Relaxed structures: Y6RuRh5

One point defect at a time was put into Y6RuRh5: Ru-on-Y antisite (next to 6 Rh and 2 Ru); Y-on-Rh antisite (site 1 of 3). The perfect cell has 36 atoms. Its lattice was held, and the atoms relaxed.

Y6RuRh5 (Cmmm), relaxed in PBEsol:
{"group": "Cmmm", "cell": {"a": 4.779, "b": 14.344, "c": 6.745}, "sites": [["Rh", "2c", 0, 0.5, 0.5], ["Rh", "4i", 0, 0.1667, 0], ["Rh", "4j", 0, 0.1674, 0.5], ["Ru", "2b", 0, 0.5, 0], ["Y", "4k", 0, 0, 0.2485], ["Y", "8n", 0, 0.3342, 0.2491]]}

A neutral Ru-on-Y antisite (next to 6 Rh and 2 Ru) in Y6RuRh5 (Cmmm), 36-atom cell, relaxed in r2SCAN:
36
Lattice="-4.8265 0 6.8125 2.4132 -7.2427 6.8125 2.4132 7.2427 6.8125" pbc="T T T"
Ru -0.011 0 1.601
Rh -2.404 0 3.407
Y -0.002 0 4.914
Rh 2.415 -4.829 6.838
Rh -0.01 -2.399 6.792
Rh -0.01 2.399 6.792
Rh 2.415 4.829 6.838
Ru -2.533 0 6.892
Y -0.013 0 8.441
Y 0.068 -4.885 8.528
Y -2.482 -2.351 8.512
Y 2.413 -2.385 8.512
Y -2.482 2.351 8.512
Y 2.413 2.385 8.512
Y 0.068 4.885 8.528
Rh 2.412 -4.857 10.153
Rh -2.413 -4.815 10.238
Rh 0.002 -2.42 10.213
Rh -2.427 0 10.168
Rh 2.411 0 10.249
Rh 0.002 2.42 10.213
Rh -2.413 4.815 10.238
Rh 2.412 4.857 10.153
Y -0.005 -4.837 11.935
Y -2.414 -2.386 11.917
Y 2.421 -2.41 11.946
Y 0.01 0 11.934
Y -2.414 2.386 11.917
Y 2.421 2.41 11.946
Y -0.005 4.837 11.935
Rh 0.011 -2.404 13.641
Ru -2.411 0 13.602
Rh 0.011 2.404 13.641
Ru 2.533 0 13.748
Y 0.015 0 15.376
Y -0.007 0 18.875

A neutral Ru-on-Y antisite (next to 6 Rh and 2 Ru) in Y6RuRh5 (Cmmm), 36-atom cell, relaxed in PBEsol:
36
Lattice="-4.7786 0 6.7449 2.3893 -7.1722 6.7449 2.3893 7.1722 6.7449" pbc="T T T"
Ru -0.01 0 1.589
Rh -2.374 0 3.369
Y -0.002 0 4.886
Rh -0.009 -2.376 6.725
Rh -0.009 2.376 6.725
Rh 2.39 -4.781 6.77
Ru -2.508 0 6.828
Rh 2.39 4.781 6.77
Y 0.06 -4.833 8.44
Y 2.389 -2.366 8.427
Y -2.45 -2.333 8.426
Y -0.011 0 8.365
Y -2.45 2.333 8.426
Y 2.389 2.366 8.427
Y 0.06 4.833 8.44
Rh 2.389 -4.822 10.049
Rh 2.389 4.822 10.049
Rh -2.39 -4.768 10.135
Rh 0.003 -2.397 10.112
Rh -2.406 0 10.07
Rh 2.387 0 10.148
Rh 0.003 2.397 10.112
Rh -2.39 4.768 10.135
Y -0.005 -4.792 11.814
Y -2.39 -2.363 11.797
Y 2.397 -2.389 11.825
Y 0.011 0 11.818
Y -2.39 2.363 11.797
Y 2.397 2.389 11.825
Y -0.005 4.792 11.814
Rh 0.01 -2.383 13.504
Ru -2.386 0 13.469
Rh 0.01 2.383 13.504
Ru 2.507 0 13.611
Y 0.014 0 15.223
Y -0.007 0 18.683

A neutral Y-on-Rh antisite (site 1 of 3) in Y6RuRh5 (Cmmm), 36-atom cell, relaxed in r2SCAN:
{"group": "C2/m", "cell": {"a": 14.455, "b": 14.485, "c": 8.349, "beta": 125.18}, "sites": [["Rh", "4g", 0, 0.3356, 0], ["Rh", "4h", 0, 0.1695, 0.5], ["Rh", "4i", 0.1637, 0.5, 0.3279], ["Rh", "8j", 0.1615, 0.1621, 0.323], ["Rh", "8j", 0.1651, 0.3341, 0.8307], ["Ru", "2d", 0, 0.5, 0.5], ["Ru", "4i", 0.1615, 0, 0.8426], ["Y", "2a", 0, 0, 0], ["Y", "4i", 0.0836, 0.5, 0.9177], ["Y", "4i", 0.0886, 0, 0.4404], ["Y", "4i", 0.2373, 0.5, 0.7368], ["Y", "8j", 0.0838, 0.3338, 0.417], ["Y", "8j", 0.0878, 0.1751, 0.9115], ["Y", "8j", 0.2493, 0.3336, 0.2522]]}

A neutral Y-on-Rh antisite (site 1 of 3) in Y6RuRh5 (Cmmm), 36-atom cell, relaxed in PBEsol:
{"group": "C2/m", "cell": {"a": 14.311, "b": 14.344, "c": 8.266, "beta": 125.18}, "sites": [["Rh", "4g", 0, 0.3359, 0], ["Rh", "4h", 0, 0.1696, 0.5], ["Rh", "4i", 0.1634, 0.5, 0.3274], ["Rh", "8j", 0.1617, 0.1623, 0.3237], ["Rh", "8j", 0.1652, 0.3341, 0.8306], ["Ru", "2d", 0, 0.5, 0.5], ["Ru", "4i", 0.1611, 0, 0.8431], ["Y", "2a", 0, 0, 0], ["Y", "4i", 0.0839, 0.5, 0.9176], ["Y", "4i", 0.0886, 0, 0.4402], ["Y", "4i", 0.2378, 0.5, 0.7365], ["Y", "8j", 0.0838, 0.3338, 0.4168], ["Y", "8j", 0.0875, 0.175, 0.9119], ["Y", "8j", 0.2494, 0.3336, 0.252]]}
